Monoclinic CoIrSb2Te2 from first principles

This crystal was built from IrSbTe (P213) by replacing 50% of the Ir by Co in an ordered pattern.

We optimised the atoms and lattice with plane-wave HSE06 in our DFT code, keeping the symmetry. For comparison we relaxed it with r2SCAN (our DFT code) and LDA+U (VASP; U = 4 eV on Co d).

Computing times, on virtual CPUs of a shared AMD EPYC server
Method | k-points | One run
HSE06 (our DFT code) | 3×3×3 | 96 s on 2 CPUs
r2SCAN (our DFT code) | 4×4×4 | 2.3 min on 1 CPU
LDA+U (VASP) | 4×4×4 | not given
SCAN (VASP) | 4×4×4 | not given
ωB97X (VASP) | 3×3×3 | not given
One run is the wall time to compute the 12-atom cell from scratch, at fixed geometry with those k-points, plus any analysis of its bands, orbitals and charges, which differs between methods. Semilocal runs correct the energies, forces and stresses of HSE06 (our DFT code) for a coarse k-mesh, and a single run's time leaves them out.

The properties listed below are for a state with no moment on Co. Spin-orbit coupling is left out of the properties listed below, though the crystal holds Ir, Sb and Te. The HSE06 k-mesh is coarse, which can put its gap about 0.05 eV off.

{"space_group": "P21 (No. 4)", "abc_angstrom": [6.314, 6.324, 6.323], "angles": [90, 90.27, 90], "sites": [["Sb", "2a", 0.3764, 0.1318, 0.618], ["Sb", "2a", 0.1339, 0.8753, 0.1258], ["Te", "2a", 0.3784, 0.3695, 0.1197], ["Te", "2a", 0.8678, 0.1225, 0.3725], ["Ir", "2a", 0.0012, 0.001, 0.7509], ["Co", "2a", 0.5002, 0.0001, 0.25]]}

At 0 K, HSE06 finds no imaginary vibration at the zone centre. Its HSE06 energy of mixing from IrSbTe and CoSbTe in the P213 structure is +8 meV/atom.

Band gap (eV): HSE06 gives 0.96, r2SCAN gives 0.55, LDA+U gives 0.29
Formation energy (eV/atom): HSE06 gives −0.394, r2SCAN gives −0.303
Volume per atom (Å³): HSE06 gives 21.04, r2SCAN gives 21.40, LDA+U gives 20.43
Harmonic-mean electron mass (m_e): r2SCAN gives 1.116

In HSE06 the gap is indirect. ωB97X typically makes a semiconductor's gap 4.2 eV too wide. The hybrid ωB97X in the program VASP disagrees on the band gap, giving 4.80 eV.